Computed properties of HfZr3Mo4N4 (I4mm)

HfZr3Mo4N4 was built from ZrTaN (P4/nmm) by replacing 25% of the Zr by Hf in an ordered pattern, then replacing Ta by Mo.

How was it computed?
r2SCAN: meta-GGA DFT, gave the structure
PBEsol: plane-wave DFT, relaxed for itself
MACE-MPA-0: machine-learned potential, relaxed for itself

Computing times, on virtual CPUs of a shared AMD EPYC server
Method | k-points | One run
r2SCAN | 7×7×7 | 77 s on 1 CPU
PBEsol | 7×7×7 | 43 s on 1 CPU
r2SCAN+SOC | 7×7×7 | 2.4 min on 2 CPUs
MACE-MPA-0 | n/a | under 1 s on 1 CPU
One run is the wall time to compute the 12-atom cell from scratch, at fixed geometry with those k-points, plus any analysis of its bands, orbitals and charges, which differs between methods.

The density of states is a broadened average over interpolated bands, and can be 20% or more from the value at the Fermi level itself.

Where are the atoms?
{"space_group": "I4mm (No. 107)", "abc_angstrom": [4.528, 4.528, 15.658], "angles": [90, 90, 90], "sites": [["N", "2a", 0, 0, 0.1829], ["N", "2a", 0, 0, 0.6847], ["N", "4b", 0, 0.5, 0.3166], ["Hf", "2a", 0, 0, 0.8287], ["Zr", "2a", 0, 0, 0.3291], ["Zr", "4b", 0, 0.5, 0.1709], ["Mo", "2a", 0, 0, 0.0419], ["Mo", "2a", 0, 0, 0.5427], ["Mo", "4b", 0, 0.5, 0.4575]]}

What is known of its stability?
At 0 K, r2SCAN finds no imaginary vibration at the zone centre.

What does the calculation predict?
Property | r2SCAN | PBEsol | MACE-MPA-0
Formation energy (eV/atom) | −1.279 | −1.261 | −1.151
Volume per atom (Å³) | 13.38 | 13.11 | 13.53
Bulk modulus (GPa) | n/a | 266 | 274
Density of states within 0.4 eV of E_F (states/eV per atom) | 0.40 | 0.44 | n/a
Shear modulus (GPa) | n/a | 149 | 121
Debye temperature from elasticity (K) | n/a | 559 | 508
Highest phonon at Γ (cm⁻¹) | 561 | 579 | 557

It has no band gap in r2SCAN, and the states at the Fermi level are mainly Mo d and Zr d.